Relaxed structures: LaCr4Se8

One point defect at a time was put into LaCr4Se8: La interstitial; H interstitial. The perfect cell has 26 atoms. Its lattice was held, and the atoms relaxed.

A neutral La interstitial in LaCr4Se8 (R-3m), 26-atom cell, spin-polarized, relaxed in PBEsol:
{"group": "C2/m", "cell": {"a": 12.49, "b": 7.211, "c": 14.114, "beta": 107.16}, "sites": [["Cr", "4i", 0.2455, 0.5, 0.7437], ["Cr", "4i", 0.2478, 0, 0.7498], ["Cr", "8j", 0.0026, 0.2483, 0.2496], ["La", "2a", 0, 0, 0], ["La", "2b", 0, 0.5, 0], ["La", "2d", 0, 0.5, 0.5], ["Se", "4i", 0.1191, 0, 0.3523], ["Se", "4i", 0.1201, 0, 0.8535], ["Se", "4i", 0.1208, 0.5, 0.8541], ["Se", "4i", 0.1225, 0.5, 0.3516], ["Se", "8j", 0.1306, 0.2415, 0.6476], ["Se", "8j", 0.1416, 0.2484, 0.1488]]}

A neutral H interstitial in LaCr4Se8 (R-3m), 26-atom cell, spin-polarized, relaxed in PBEsol:
27
Lattice="-7.2113 0 0 -3.6056 -6.2452 0 3.6056 -2.0817 13.4857" pbc="T T T"
La -0.048 -0.021 0.051
Se -7.26 -4.184 1.959
Se -3.654 -4.124 2.017
Se -5.405 -1.092 2.017
Se -1.903 -1.092 2.017
Cr -5.484 -5.209 3.389
Cr -1.824 -5.209 3.389
Cr -3.654 -2.102 3.411
Cr -0.048 -2.134 3.389
Se -3.654 -6.266 4.717
Se -7.26 -6.311 4.783
Se -5.418 -3.121 4.783
Se -1.89 -3.121 4.783
La -0.048 -4.184 6.785
Se -3.654 -2.102 8.704
Se -5.416 -5.248 8.78
Se -1.892 -5.248 8.78
Se -0.048 -2.056 8.78
Cr -7.26 -6.348 10.116
Cr -5.386 -3.102 10.116
Cr -1.922 -3.102 10.116
Cr -3.654 -6.266 10.158
Se -0.048 -4.184 11.393
Se -5.42 -7.285 11.536
Se -1.888 -7.285 11.536
Se -3.654 -4.227 11.536
H -0.048 -4.184 12.892
